Relaxed structures: GeSiO4

Hydrostatic pressure was applied to GeSiO4. The atoms and the lattice relaxed at each pressure.

GeSiO4 (P21212), relaxed in PBE (GPAW):
{"group": "P2_12_12", "cell": {"a": 4.245, "b": 4.697, "c": 5.265}, "sites": [["Ge", "2b", 0, 0.5, 0.9019], ["O", "4c", 0.2262, 0.1629, 0.8546], ["O", "4c", 0.2383, 0.6772, 0.6257], ["Si", "2a", 0, 0, 0.5926]]}

GeSiO4 (P21212), at 2 GPa, relaxed in PBE (GPAW):
{"group": "P2_12_12", "cell": {"a": 4.232, "b": 4.687, "c": 5.251}, "sites": [["Ge", "2b", 0, 0.5, 0.902], ["O", "4c", 0.2265, 0.1628, 0.8544], ["O", "4c", 0.2387, 0.6772, 0.6259], ["Si", "2a", 0, 0, 0.5925]]}

GeSiO4 (P21212), at 4 GPa, relaxed in PBE (GPAW):
{"group": "P2_12_12", "cell": {"a": 4.22, "b": 4.677, "c": 5.238}, "sites": [["Ge", "2b", 0, 0.5, 0.902], ["O", "4c", 0.2269, 0.1627, 0.8542], ["O", "4c", 0.2391, 0.6772, 0.6261], ["Si", "2a", 0, 0, 0.5924]]}

GeSiO4 (P21212), at 8 GPa, relaxed in PBE (GPAW):
{"group": "P2_12_12", "cell": {"a": 4.198, "b": 4.658, "c": 5.214}, "sites": [["Ge", "2b", 0, 0.5, 0.9022], ["O", "4c", 0.2276, 0.1626, 0.8538], ["O", "4c", 0.2398, 0.6772, 0.6264], ["Si", "2a", 0, 0, 0.5922]]}
